Relaxed structures: CoNi2Fe3

The amount of Pt in CoNi2Fe3 was varied, by putting it in place of one Ni atom (next to 2 Co, 9 Fe and 3 Ni) in cells of 36, 18 and 12 atoms. In each cell the atoms and the lattice relaxed.

Pt substituting for Ni (next to 2 Co, 9 Fe and 3 Ni) in CoNi2Fe3 (P3m1), 8.33% Pt, spin-polarized, relaxed in PBEsol (VASP):
{"group": "P31m", "cell": {"a": 6.858, "c": 9.751}, "sites": [["Co", "1a", 0, 0, 0.2537], ["Co", "1a", 0, 0, 0.7383], ["Co", "2b", "1/3", "2/3", 0.2431], ["Co", "2b", "1/3", "2/3", 0.7429], ["Fe", "3c", 0, 0.3273, 0.1671], ["Fe", "3c", 0, 0.3322, 0.4182], ["Fe", "3c", 0, 0.3348, 0.665], ["Fe", "3c", 0, 0.3437, 0.9147], ["Fe", "3c", 0, 0.6638, 0.3392], ["Fe", "3c", 0, 0.6701, 0.8365], ["Ni", "1a", 0, 0, 0.4954], ["Ni", "2b", "1/3", "2/3", 0.493], ["Ni", "2b", "1/3", "2/3", 0.9918], ["Ni", "3c", 0, 0.6535, 0.0939], ["Ni", "3c", 0, 0.6667, 0.5899], ["Pt", "1a", 0, 0, 0.998]]}

Pt substituting for Ni (next to 2 Co, 9 Fe and 3 Ni) in CoNi2Fe3 (P3m1), 16.7% Pt, spin-polarized, relaxed in PBEsol (VASP):
18
Lattice="3.5519 1.9876 -4.8209 0.1101 -3.9753 -4.8983 -3.3317 1.9876 -4.9757" pbc="T T T"
Co 0.275 0 -12.214
Ni 0.221 0 -9.826
Ni 1.259 -2.006 -8.86
Ni -2.067 0.085 -8.934
Ni 1.407 1.921 -8.856
Fe -1.008 -1.969 -8.2
Fe -0.925 2.017 -8.198
Fe 2.484 -0.048 -8.122
Co 0.167 0 -7.414
Fe 1.262 -2.011 -6.464
Fe -2.153 0.039 -6.54
Fe 1.329 1.972 -6.462
Fe -1.066 -1.926 -5.757
Fe -0.942 1.998 -5.754
Fe 2.394 -0.072 -5.679
Ni 0.113 0 -5.008
Co 0.058 0 -2.587
Pt 0.001 0 -0.031

Pt substituting for Ni (next to 2 Co, 9 Fe and 3 Ni) in CoNi2Fe3 (P3m1), 25% Pt, spin-polarized, relaxed in PBEsol (VASP):
12
Lattice="0 -3.9883 0 -3.4531 1.9942 -0.0776 0.222 0 -9.8784" pbc="T T T"
Ni -2.104 0 -8.878
Fe -0.966 -1.994 -8.257
Co 0.166 0 -7.395
Fe -2.156 0 -6.537
Fe -1.022 -1.994 -5.782
Ni 0.112 0 -4.996
Ni -2.211 0 -4.106
Fe -1.076 -1.994 -3.378
Co 0.058 0 -2.6
Fe -2.265 0 -1.699
Fe -1.13 -1.994 -0.971
Pt 0.001 0 -0.042
